Relaxed structures: Sn6SSe5

Biaxial strain was applied to Sn6SSe5 in the (001) plane. Positive strain is tensile. Indices refer to the conventional cell of the ordered crystal (Amm2). The atoms and the rest of the lattice relaxed, so that the only stress is the imposed one.

Sn6SSe5 (Amm2), -1% biaxial strain in the (001) plane, relaxed in rev-vdW-DF2 (VASP):
{"group": "Amm2", "cell": {"a": 12.625, "b": 4.189, "c": 11.777}, "sites": [["S", "2a", 0, 0, 0.3463], ["Se", "2b", 0.5, 0, 0.6456], ["Se", "4c", 0.1656, 0, 0.6407], ["Se", "4c", 0.3298, 0, 0.3606], ["Sn", "2a", 0, 0, 0.1241], ["Sn", "2b", 0.5, 0, 0.8791], ["Sn", "4c", 0.1585, 0, 0.8745], ["Sn", "4c", 0.3332, 0, 0.1267]]}

Sn6SSe5 (Amm2), -2% biaxial strain in the (001) plane, relaxed in rev-vdW-DF2 (VASP):
{"group": "Amm2", "cell": {"a": 12.498, "b": 4.147, "c": 11.828}, "sites": [["S", "2a", 0, 0, 0.3446], ["Se", "2b", 0.5, 0, 0.648], ["Se", "4c", 0.1657, 0, 0.6427], ["Se", "4c", 0.3297, 0, 0.3583], ["Sn", "2a", 0, 0, 0.1225], ["Sn", "2b", 0.5, 0, 0.8811], ["Sn", "4c", 0.1583, 0, 0.8762], ["Sn", "4c", 0.3334, 0, 0.1247]]}

Sn6SSe5 (Amm2), -3% biaxial strain in the (001) plane, relaxed in rev-vdW-DF2 (VASP):
{"group": "Amm2", "cell": {"a": 12.37, "b": 4.104, "c": 11.884}, "sites": [["S", "2a", 0, 0, 0.3426], ["Se", "2b", 0.5, 0, 0.6507], ["Se", "4c", 0.1658, 0, 0.6449], ["Se", "4c", 0.3297, 0, 0.3561], ["Sn", "2a", 0, 0, 0.1206], ["Sn", "2b", 0.5, 0, 0.8832], ["Sn", "4c", 0.1581, 0, 0.8779], ["Sn", "4c", 0.3336, 0, 0.1226]]}

Sn6SSe5 (Amm2), -3% biaxial strain in the (001) plane, other dimensions held, relaxed in rev-vdW-DF2 (VASP):
{"group": "Amm2", "cell": {"a": 12.37, "b": 4.104, "c": 11.745}, "sites": [["S", "2a", 0, 0, 0.3449], ["Se", "2b", 0.5, 0, 0.6484], ["Se", "4c", 0.1657, 0, 0.6433], ["Se", "4c", 0.3297, 0, 0.3575], ["Sn", "2a", 0, 0, 0.1208], ["Sn", "2b", 0.5, 0, 0.8832], ["Sn", "4c", 0.1583, 0, 0.8787], ["Sn", "4c", 0.3334, 0, 0.1219]]}
